Hf4SSe6Te (P3m1)

The starting structure is that of HfSe2 (P-3m1), with 1/8 of the Se replaced by S and 1/8 of the Se replaced by Te in one ordered arrangement.

PBE+D3(BJ): plane-wave DFT (VASP), gave the structure

Computing times, on virtual CPUs of a shared server
Method | k-points | One run
PBE+D3(BJ) (VASP) | 10×10×2 | 2.7 min on 4 CPUs
One run is the wall time to compute the 12-atom cell from scratch, at fixed geometry with those k-points, plus any analysis of its bands, orbitals and charges, which differs between methods.

The density of states is a broadened average over interpolated bands, and can be 20% or more from the value at the Fermi level itself. The formation energy's elemental references include the S8 molecule.

The crystal is trigonal (P3m1). Its primitive cell in fractional coordinates:
a, b, c = 3.709, 3.709, 24.516 Å; α, β, γ = 90°, 90°, 120°
S 0.3333 0.6667 0.3135
Se 0.6667 0.3333 0.1916
Se 0.3333 0.6667 0.0732
Se 0.6667 0.3333 0.4316
Se 0.6667 0.3333 0.6797
Se 0.3333 0.6667 0.561
Se 0.3333 0.6667 0.8093
Te 0.6667 0.3333 0.9318
Hf 0 0 0.0102
Hf 0 0 0.2575
Hf 0 0 0.4963
Hf 0 0 0.7443

Property | PBE+D3(BJ)
Formation energy (eV/atom) | −1.313
Volume per atom (Å³) | 24.34
Density of states within 0.4 eV of E_F (states/eV per atom) | 0.14

It has no band gap in PBE+D3(BJ), and the states at the Fermi level are mainly Hf d.